HgSnS2 (R3m)

This crystal was built from CdSnS2 (R3m; itself made from InSe by substitution) by replacing Cd by Hg.

rev-vdW-DF2: plane-wave DFT (Quantum ESPRESSO), gave the structure
HSE06@PBE: hybrid DFT (GPAW), at the rev-vdW-DF2 geometry
r2SCAN: meta-GGA DFT (VASP), at the rev-vdW-DF2 geometry

Computing times, on virtual CPUs of a shared server
Method | k-points | One run
rev-vdW-DF2 (Quantum ESPRESSO) | 8×8×8 | 3.3 min on 4 CPUs
r2SCAN (VASP) | 8×8×8 | not given
HSE06@PBE (GPAW) | 5×5×5 | not given
One run is the wall time to compute the 4-atom cell from scratch, at fixed geometry with those k-points, plus any analysis of its bands, orbitals and charges, which differs between methods.

A machine-learned potential finds that this structure, once disturbed, distorts and gains at least 99 meV per atom. Spin-orbit coupling is left out of the properties listed below, though the crystal holds Hg. The formation energy's elemental references include the S8 molecule.

The crystal is trigonal (R3m). Its primitive cell in fractional coordinates:
a, b, c = 4.081, 4.081, 8.107 Å; α, β, γ = 104.58°, 104.58°, 60°
S 0.3787 0.3787 0.136
S 0.1664 0.1664 0.4992
Hg 0.0111 0.0111 0.0332
Sn 0.8862 0.8862 0.6585

Property | Method and value
Band gap (eV) | rev-vdW-DF2 gives 0.59, HSE06@PBE gives 1.09, r2SCAN gives 0.68
Formation energy (eV/atom) | rev-vdW-DF2 gives −0.219
Volume per atom (Å³) | rev-vdW-DF2 gives 27.97
Harmonic-mean electron mass (m_e) | r2SCAN gives 0.586

In rev-vdW-DF2 the gap is direct; the valence edge is mainly S p; the conduction edge is mainly S p and Sn p.